Relaxed structures: ScAl3C3

In ScAl3C3, one Sc atom in 6 was replaced by Ti, Hf or Pb. All runs used one cell of 42 atoms, in which the atoms and the lattice relaxed.

ScAl3C3 (P63/mmc), relaxed in mBEEF (VASP):
{"group": "P6_3/mmc", "cell": {"a": 3.339, "c": 16.697}, "sites": [["Al", "2c", "1/3", "2/3", 0.25], ["Al", "4f", "1/3", "2/3", 0.63], ["C", "2d", "1/3", "2/3", 0.75], ["C", "4f", "1/3", "2/3", 0.0877], ["Sc", "2a", 0, 0, 0]]}

Ti substituting for Sc in ScAl3C3 (P63/mmc), 1 in 6, relaxed in r2SCAN (VASP):
42
Lattice="0.0015 5.7806 -0.0004 -5.0054 -2.8916 -0.0004 0.0021 -0.0012 16.6397" pbc="T T T"
Ti -4.974 -2.846 0
Sc -3.329 0.002 0
Sc -1.658 2.897 0
C -1.634 0.942 1.375
C -3.354 3.833 1.37
C -4.997 0.974 1.537
Al -4.999 -1.026 2.139
Al -1.705 -0.941 2.133
Al -3.28 1.944 2.133
Al -4.998 0.963 3.906
C -4.998 -0.963 4.139
C -3.328 1.921 4.137
C -1.661 4.812 4.14
Al -1.659 0.959 4.271
Al -3.33 3.848 4.278
Al -4.999 -0.916 6.147
Al -3.372 1.895 6.146
Al -1.617 4.788 6.15
C -1.66 0.962 6.809
C -3.332 3.847 6.805
C -4.995 0.957 6.942
Sc -3.331 -0.004 8.319
Sc -4.999 2.885 8.319
Sc -1.662 2.888 8.319
C -1.667 -0.964 9.697
C -5.001 -0.97 9.833
C -3.33 1.926 9.83
Al -1.666 0.91 10.493
Al -3.286 3.877 10.492
Al -0.038 3.877 10.489
Al -5.001 -0.968 12.36
Al -3.334 1.926 12.368
C -5.001 0.958 12.498
C -1.666 0.962 12.502
C -3.327 3.854 12.5
Al -1.659 4.817 12.732
Al -4.956 0.936 14.506
Al -1.67 1.015 14.506
Al -3.381 3.822 14.5
C -1.65 4.823 15.102
C -3.361 1.939 15.264
C 0.003 1.895 15.269

Ti substituting for Sc in ScAl3C3 (P63/mmc), 1 in 6, relaxed in PBEsol (VASP):
42
Lattice="0.0012 5.7765 -0.0003 -5.0019 -2.8893 -0.0003 0.0014 -0.0008 16.5632" pbc="T T T"
Ti -4.974 -2.851 0
Sc -3.328 0.001 0
Sc -1.656 2.897 0
C -1.633 0.941 1.345
C -3.352 3.831 1.345
C -4.995 0.976 1.504
Al -4.997 -1.022 2.113
Al -1.705 -0.941 2.11
Al -3.277 1.941 2.107
Al -4.995 0.964 3.9
C -4.995 -0.961 4.118
C -3.326 1.921 4.117
C -1.661 4.809 4.122
Al -3.328 3.846 4.248
Al -1.658 0.959 4.251
Al -4.995 -0.915 6.134
Al -3.37 1.897 6.133
Al -1.619 4.785 6.139
C -1.66 0.963 6.796
C -3.331 3.845 6.798
C -4.992 0.958 6.93
Sc -3.329 -0.003 8.281
Sc -4.995 2.887 8.281
Sc -1.663 2.884 8.281
C -1.666 -0.963 9.633
C -4.998 -0.97 9.764
C -3.328 1.925 9.766
Al -1.664 0.911 10.429
Al -3.285 3.875 10.428
Al -0.038 3.872 10.423
Al -4.998 -0.967 12.314
Al -3.332 1.925 12.311
C -4.998 0.958 12.441
C -1.665 0.961 12.446
C -3.325 3.852 12.444
Al -1.658 4.814 12.662
Al -3.376 3.82 14.449
Al -4.953 0.935 14.452
Al -1.672 1.014 14.455
C -1.647 4.82 15.059
C -4.999 -0.995 15.218
C -3.36 1.937 15.218

Ti substituting for Sc in ScAl3C3 (P63/mmc), 1 in 6, relaxed in mBEEF (VASP):
42
Lattice="0.0013 5.7673 -0.0004 -4.994 -2.8848 -0.0004 0.0019 -0.0011 16.6067" pbc="T T T"
Ti -4.966 -2.846 0
Sc -3.324 -0.001 0
Sc -1.658 2.884 0
C -1.633 0.938 1.389
C -3.347 3.823 1.379
C -4.988 0.971 1.526
Al -4.987 -1.018 2.135
Al -1.696 -0.946 2.131
Al -3.283 1.937 2.13
Al -4.987 0.96 3.929
C -4.987 -0.962 4.128
C -3.321 1.917 4.127
C -1.659 4.8 4.13
Al -1.656 0.956 4.229
Al -3.323 3.839 4.254
Al -4.991 -0.917 6.128
Al -3.357 1.893 6.13
Al -1.616 4.786 6.135
C -1.655 0.963 6.801
C -3.323 3.842 6.788
C -4.983 0.958 6.908
Sc -4.979 -2.87 8.303
Sc -3.323 -0.002 8.303
Sc -1.658 2.882 8.303
C -1.662 -0.959 9.698
C -4.988 -0.965 9.817
C -3.321 1.925 9.805
Al -1.665 0.916 10.476
Al -3.28 3.864 10.477
Al -0.03 3.87 10.471
Al -4.99 -0.966 12.352
Al -3.327 1.921 12.377
C -4.99 0.955 12.475
C -1.662 0.959 12.479
C -3.321 3.844 12.478
Al -1.656 4.805 12.677
Al -4.954 0.935 14.475
Al -1.664 1.002 14.476
Al -3.37 3.816 14.471
C -1.646 4.81 15.08
C -3.354 1.931 15.217
C 0.001 1.889 15.227

Hf substituting for Sc in ScAl3C3 (P63/mmc), 1 in 6, relaxed in r2SCAN (VASP):
{"group": "P-31m", "cell": {"a": 5.792, "c": 16.701}, "sites": [["Al", "6k", 0, 0.3326, 0.7461], ["Al", "6k", 0, 0.3336, 0.371], ["Al", "6k", 0, 0.3365, 0.1306], ["C", "6k", 0, 0.3295, 0.9138], ["C", "6k", 0, 0.3332, 0.5886], ["C", "6k", 0, 0.334, 0.2502], ["Hf", "1a", 0, 0, 0], ["Sc", "1b", 0, 0, 0.5], ["Sc", "2c", "1/3", "2/3", 0], ["Sc", "2d", "1/3", "2/3", 0.5]]}

Hf substituting for Sc in ScAl3C3 (P63/mmc), 1 in 6, relaxed in PBEsol (VASP):
{"group": "P-31m", "cell": {"a": 5.789, "c": 16.637}, "sites": [["Al", "6k", 0, 0.3326, 0.7459], ["Al", "6k", 0, 0.3336, 0.372], ["Al", "6k", 0, 0.3367, 0.1299], ["C", "6k", 0, 0.3297, 0.9148], ["C", "6k", 0, 0.3332, 0.5873], ["C", "6k", 0, 0.334, 0.2503], ["Hf", "1a", 0, 0, 0], ["Sc", "1b", 0, 0, 0.5], ["Sc", "2c", "1/3", "2/3", 0], ["Sc", "2d", "1/3", "2/3", 0.5]]}

Hf substituting for Sc in ScAl3C3 (P63/mmc), 1 in 6, relaxed in mBEEF (VASP):
{"group": "P-31m", "cell": {"a": 5.776, "c": 16.663}, "sites": [["Al", "6k", 0, 0.3327, 0.7475], ["Al", "6k", 0, 0.3336, 0.3704], ["Al", "6k", 0, 0.336, 0.1303], ["C", "6k", 0, 0.3293, 0.9132], ["C", "6k", 0, 0.3332, 0.5888], ["C", "6k", 0, 0.3339, 0.2498], ["Hf", "1a", 0, 0, 0], ["Sc", "1b", 0, 0, 0.5], ["Sc", "2c", "1/3", "2/3", 0], ["Sc", "2d", "1/3", "2/3", 0.5]]}

Pb substituting for Sc in ScAl3C3 (P63/mmc), 1 in 6, relaxed in r2SCAN (VASP):
42
Lattice="-0.0023 5.8219 0.0002 -5.043 -2.9089 0.0002 -0.0011 0.0006 16.8968" pbc="T T T"
Pb -5.026 -2.872 0.007
Sc -3.355 0.023 0.007
Sc -1.68 2.924 0.007
C -0.007 3.831 1.496
C -1.732 0.997 1.565
C -3.326 -1.915 1.725
Al -3.405 1.891 2.276
Al -0.05 1.971 2.278
Al -1.619 4.872 2.27
Al -3.36 -1.932 4.04
C -1.679 -0.966 4.282
Al -1.689 0.976 4.333
C -3.372 1.948 4.284
C -0.002 1.943 4.286
Al -0.005 3.883 4.487
Al -5.015 -1.011 6.29
Al -1.738 -0.972 6.285
Al -3.346 1.995 6.287
C -0.007 3.887 6.914
C -1.688 0.971 6.985
C -3.361 -1.937 7.082
Sc -3.367 0.003 8.455
Sc -0.002 0.006 8.455
Sc -1.688 2.911 8.455
C -0.007 1.947 9.828
C -3.368 1.941 9.925
C -1.682 -0.967 9.996
Al -3.421 -1.931 10.62
Al -5.026 0.926 10.625
Al -1.652 1.017 10.623
Al -1.686 -0.968 12.422
C -3.367 -1.935 12.624
C -1.68 0.971 12.626
Al -3.363 1.943 12.577
C -0.007 3.89 12.628
Al -0.003 1.95 12.87
Al -1.713 0.914 14.634
Al -3.321 3.86 14.631
Al -0.025 3.951 14.64
C -0.006 1.988 15.184
C -3.323 1.916 15.345
C -1.729 -0.995 15.414

Pb substituting for Sc in ScAl3C3 (P63/mmc), 1 in 6, relaxed in PBEsol (VASP):
42
Lattice="-0.002 5.8175 0.0003 -5.0391 -2.907 0.0003 -0.0017 0.001 16.8049" pbc="T T T"
Pb -5.02 -2.865 0.007
Sc -3.355 0.019 0.007
Sc -1.679 2.92 0.007
C -1.723 0.996 1.505
C -0.006 3.835 1.482
C -3.329 -1.915 1.676
Al -3.39 1.89 2.249
Al -1.62 4.881 2.243
Al -0.058 1.963 2.256
Al -3.361 -1.933 4.038
C -1.681 -0.966 4.257
C -3.366 1.945 4.258
C -0.003 1.941 4.264
Al -1.686 0.974 4.386
Al -0.005 3.88 4.423
Al -5.002 -0.997 6.278
Al -1.732 -0.989 6.27
Al -3.359 1.995 6.271
C -1.688 0.97 6.93
C -0.006 3.884 6.913
C -3.36 -1.938 7.063
Sc -3.364 0.005 8.409
Sc -0.005 0.001 8.409
Sc -1.686 2.911 8.409
C -0.009 1.944 9.755
C -1.681 -0.965 9.905
C -3.366 1.939 9.888
Al -3.412 -1.915 10.541
Al -5.04 0.921 10.548
Al -1.642 1.004 10.547
Al -1.685 -0.967 12.395
Al -3.364 1.942 12.432
C -3.366 -1.934 12.553
C -1.683 0.973 12.56
C -0.007 3.883 12.561
Al -0.004 1.945 12.78
Al -1.718 0.925 14.57
Al -3.321 3.847 14.563
Al -0.012 3.953 14.576
C -0.004 1.982 15.142
C -1.723 -0.99 15.336
C -3.325 1.922 15.313

Pb substituting for Sc in ScAl3C3 (P63/mmc), 1 in 6, relaxed in mBEEF (VASP):
42
Lattice="-0.0012 5.8092 -0.0001 -5.0315 -2.9036 -0.0001 0.0004 -0.0003 16.8512" pbc="T T T"
Pb -5.02 -2.877 0.006
Sc -3.358 0.003 0.006
Sc -1.679 2.911 0.006
C -0.004 3.821 1.5
C -1.726 0.995 1.588
C -3.314 -1.91 1.7
Al -3.404 1.899 2.266
Al -0.035 1.959 2.27
Al -1.612 4.853 2.262
Al -3.35 -1.929 4.064
C -1.672 -0.963 4.264
Al -1.684 0.975 4.264
C -3.363 1.943 4.266
C -0.001 1.939 4.268
Al -0.003 3.873 4.466
Al -5.012 -1.012 6.265
Al -1.729 -0.96 6.26
Al -3.33 1.983 6.263
C -0.005 3.878 6.886
C -3.352 -1.932 7.038
C -1.682 0.968 6.974
Sc -3.357 0.005 8.432
Sc -0.003 0.002 8.432
Sc -1.681 2.907 8.432
C -0.005 1.944 9.825
C -3.36 1.937 9.89
C -1.677 -0.965 9.978
Al -3.409 -1.937 10.598
Al -5.006 0.932 10.604
Al -1.657 1.017 10.601
Al -1.682 -0.966 12.398
C -3.359 -1.931 12.596
C -1.675 0.968 12.598
Al -3.353 1.938 12.6
C -0.005 3.883 12.599
Al -0.003 1.948 12.8
Al -1.693 0.911 14.597
Al -3.325 3.859 14.594
Al -0.03 3.94 14.602
C -0.005 1.988 15.163
C -3.315 1.912 15.275
C -1.727 -0.993 15.364
